Relaxed structures: NaSr2LaS4

One point defect at a time was put into NaSr2LaS4: Sr vacancy (site 1 of 2); La-on-Sr antisite (site 2 of 2); Na-on-La antisite. The perfect cell has 32 atoms. Its lattice was held, and the atoms relaxed.

NaSr2LaS4 (P2/m), relaxed in r2SCAN+rVV10:
{"group": "P2/m", "cell": {"a": 7.193, "b": 4.23, "c": 7.245, "beta": 108.84}, "sites": [["La", "1e", 0.5, 0.5, 0], ["Na", "1a", 0, 0, 0], ["S", "2m", 0.2559, 0, 0.7594], ["S", "2n", 0.2577, 0.5, 0.2464], ["Sr", "1f", 0, 0.5, 0.5], ["Sr", "1g", 0.5, 0, 0.5]]}

A neutral Sr vacancy (site 1 of 2) in NaSr2LaS4 (P2/m), 32-atom cell, spin-polarized, relaxed in r2SCAN:
{"group": "C2/m", "cell": {"a": 16.894, "b": 8.498, "c": 11.788, "beta": 90.35}, "sites": [["La", "2a", 0, 0, 0], ["La", "2b", 0, 0.5, 0], ["La", "4i", 0.2406, 0, 0.4963], ["Na", "8j", 0.1274, 0.2544, 0.2526], ["S", "4i", 0.0007, 0.5, 0.2437], ["S", "4i", 0.0033, 0, 0.2331], ["S", "4i", 0.2443, 0, 0.7454], ["S", "4i", 0.2479, 0.5, 0.7489], ["S", "8j", 0.1206, 0.2509, 0.9993], ["S", "8j", 0.1343, 0.2668, 0.4971], ["Sr", "2d", 0, 0.5, 0.5], ["Sr", "4i", 0.2496, 0, 0.999], ["Sr", "8j", 0.1222, 0.2506, 0.7449]]}

A neutral Sr vacancy (site 1 of 2) in NaSr2LaS4 (P2/m), 32-atom cell, spin-polarized, relaxed in PBEsol:
{"group": "C2/m", "cell": {"a": 16.69, "b": 8.402, "c": 11.666, "beta": 90.39}, "sites": [["La", "2a", 0, 0, 0], ["La", "2b", 0, 0.5, 0], ["La", "4i", 0.2398, 0, 0.4958], ["Na", "8j", 0.1271, 0.2536, 0.2524], ["S", "4i", 0.0007, 0.5, 0.2436], ["S", "4i", 0.0028, 0, 0.2335], ["S", "4i", 0.2443, 0, 0.7448], ["S", "4i", 0.2477, 0.5, 0.7493], ["S", "8j", 0.1207, 0.2512, 0.9989], ["S", "8j", 0.1347, 0.2683, 0.4976], ["Sr", "2d", 0, 0.5, 0.5], ["Sr", "4i", 0.2496, 0, 0.9987], ["Sr", "8j", 0.1219, 0.2503, 0.7451]]}

A neutral Sr vacancy (site 1 of 2) in NaSr2LaS4 (P2/m), 32-atom cell, spin-polarized, relaxed in r2SCAN+rVV10:
{"group": "C2/m", "cell": {"a": 16.801, "b": 8.459, "c": 11.743, "beta": 90.43}, "sites": [["La", "2a", 0, 0, 0], ["La", "2b", 0, 0.5, 0], ["La", "4i", 0.2407, 0, 0.4963], ["Na", "8j", 0.1276, 0.2541, 0.2522], ["S", "4i", 0.0013, 0.5, 0.2439], ["S", "4i", 0.0043, 0, 0.2341], ["S", "4i", 0.2447, 0, 0.7455], ["S", "4i", 0.2478, 0.5, 0.749], ["S", "8j", 0.1209, 0.2507, 0.9994], ["S", "8j", 0.1336, 0.2658, 0.4965], ["Sr", "2d", 0, 0.5, 0.5], ["Sr", "4i", 0.2497, 0, 0.999], ["Sr", "8j", 0.1218, 0.2502, 0.7447]]}

A neutral La-on-Sr antisite (site 2 of 2) in NaSr2LaS4 (P2/m), 32-atom cell, relaxed in r2SCAN:
{"group": "C2/m", "cell": {"a": 16.894, "b": 8.498, "c": 11.788, "beta": 90.35}, "sites": [["La", "2a", 0, 0, 0], ["La", "8j", 0.1253, 0.2512, 0.7474], ["Na", "2c", 0, 0, 0.5], ["Na", "2d", 0, 0.5, 0.5], ["Na", "4i", 0.2498, 0, 0.9998], ["S", "4i", 0.003, 0, 0.753], ["S", "4i", 0.0037, 0.5, 0.7488], ["S", "4i", 0.2461, 0.5, 0.7527], ["S", "4i", 0.2464, 0, 0.7526], ["S", "8j", 0.1208, 0.2435, 0.9956], ["S", "8j", 0.1259, 0.249, 0.5056], ["Sr", "2b", 0, 0.5, 0], ["Sr", "4i", 0.2498, 0.5, 0.4999], ["Sr", "8j", 0.1254, 0.2513, 0.2521]]}

A neutral La-on-Sr antisite (site 2 of 2) in NaSr2LaS4 (P2/m), 32-atom cell, relaxed in PBEsol:
{"group": "C2/m", "cell": {"a": 16.69, "b": 8.402, "c": 11.666, "beta": 90.39}, "sites": [["La", "2a", 0, 0, 0], ["La", "8j", 0.1253, 0.2511, 0.7476], ["Na", "2c", 0, 0, 0.5], ["Na", "2d", 0, 0.5, 0.5], ["Na", "4i", 0.2498, 0.5, 0.0002], ["S", "4i", 0.0033, 0, 0.7535], ["S", "4i", 0.0039, 0.5, 0.7492], ["S", "4i", 0.246, 0.5, 0.7523], ["S", "4i", 0.2462, 0, 0.7522], ["S", "8j", 0.1207, 0.2434, 0.9953], ["S", "8j", 0.126, 0.249, 0.5056], ["Sr", "2b", 0, 0.5, 0], ["Sr", "4i", 0.2498, 0.5, 0.4999], ["Sr", "8j", 0.1253, 0.2512, 0.2521]]}

A neutral La-on-Sr antisite (site 2 of 2) in NaSr2LaS4 (P2/m), 32-atom cell, relaxed in r2SCAN+rVV10:
{"group": "C2/m", "cell": {"a": 16.801, "b": 8.459, "c": 11.743, "beta": 90.43}, "sites": [["La", "2a", 0, 0, 0], ["La", "8j", 0.1253, 0.2512, 0.7475], ["Na", "2c", 0, 0, 0.5], ["Na", "2d", 0, 0.5, 0.5], ["Na", "4i", 0.2499, 0.5, 0.0002], ["S", "4i", 0.0028, 0, 0.7527], ["S", "4i", 0.0034, 0.5, 0.7487], ["S", "4i", 0.2464, 0.5, 0.7529], ["S", "4i", 0.2466, 0, 0.7528], ["S", "8j", 0.1214, 0.2437, 0.9958], ["S", "8j", 0.1254, 0.249, 0.5052], ["Sr", "2b", 0, 0.5, 0], ["Sr", "4i", 0.2498, 0.5, 0.4999], ["Sr", "8j", 0.1254, 0.2513, 0.2521]]}

A neutral Na-on-La antisite in NaSr2LaS4 (P2/m), 32-atom cell, spin-polarized, relaxed in r2SCAN:
{"group": "C2/m", "cell": {"a": 16.894, "b": 8.498, "c": 11.788, "beta": 90.35}, "sites": [["La", "2b", 0, 0.5, 0], ["La", "4i", 0.2499, 0, 0.5008], ["Na", "2a", 0, 0, 0], ["Na", "8j", 0.1243, 0.2487, 0.2453], ["S", "4i", 0.0003, 0, 0.253], ["S", "4i", 0.0005, 0.5, 0.7527], ["S", "4i", 0.2472, 0, 0.744], ["S", "4i", 0.2478, 0.5, 0.7419], ["S", "8j", 0.1239, 0.2598, 0.0016], ["S", "8j", 0.1295, 0.2505, 0.4993], ["Sr", "2c", 0, 0, 0.5], ["Sr", "2d", 0, 0.5, 0.5], ["Sr", "4i", 0.245, 0, 0.002], ["Sr", "8j", 0.1232, 0.2488, 0.7538]]}

A neutral Na-on-La antisite in NaSr2LaS4 (P2/m), 32-atom cell, spin-polarized, relaxed in PBEsol:
{"group": "C2/m", "cell": {"a": 16.69, "b": 8.402, "c": 11.666, "beta": 90.39}, "sites": [["La", "2b", 0, 0.5, 0], ["La", "4i", 0.2499, 0, 0.5009], ["Na", "2a", 0, 0, 0], ["Na", "8j", 0.1243, 0.2485, 0.2459], ["S", "4i", 0.0001, 0, 0.2533], ["S", "4i", 0.0006, 0.5, 0.7529], ["S", "4i", 0.2471, 0, 0.7441], ["S", "4i", 0.2475, 0.5, 0.7418], ["S", "8j", 0.1242, 0.261, 0.0014], ["S", "8j", 0.1298, 0.2508, 0.4997], ["Sr", "2c", 0, 0, 0.5], ["Sr", "2d", 0, 0.5, 0.5], ["Sr", "4i", 0.2448, 0, 0.0022], ["Sr", "8j", 0.123, 0.2485, 0.7537]]}

A neutral Na-on-La antisite in NaSr2LaS4 (P2/m), 32-atom cell, spin-polarized, relaxed in r2SCAN+rVV10:
{"group": "C2/m", "cell": {"a": 16.801, "b": 8.459, "c": 11.743, "beta": 90.43}, "sites": [["La", "2b", 0, 0.5, 0], ["La", "4i", 0.25, 0, 0.5008], ["Na", "2a", 0, 0, 0], ["Na", "8j", 0.1245, 0.2487, 0.2456], ["S", "4i", 0, 0.5, 0.2475], ["S", "4i", 0.0011, 0, 0.2526], ["S", "4i", 0.2478, 0, 0.7443], ["S", "4i", 0.248, 0.5, 0.7422], ["S", "8j", 0.1237, 0.2589, 0.0019], ["S", "8j", 0.1292, 0.2504, 0.4992], ["Sr", "2c", 0, 0, 0.5], ["Sr", "2d", 0, 0.5, 0.5], ["Sr", "4i", 0.2451, 0, 0.002], ["Sr", "8j", 0.1231, 0.2486, 0.7539]]}
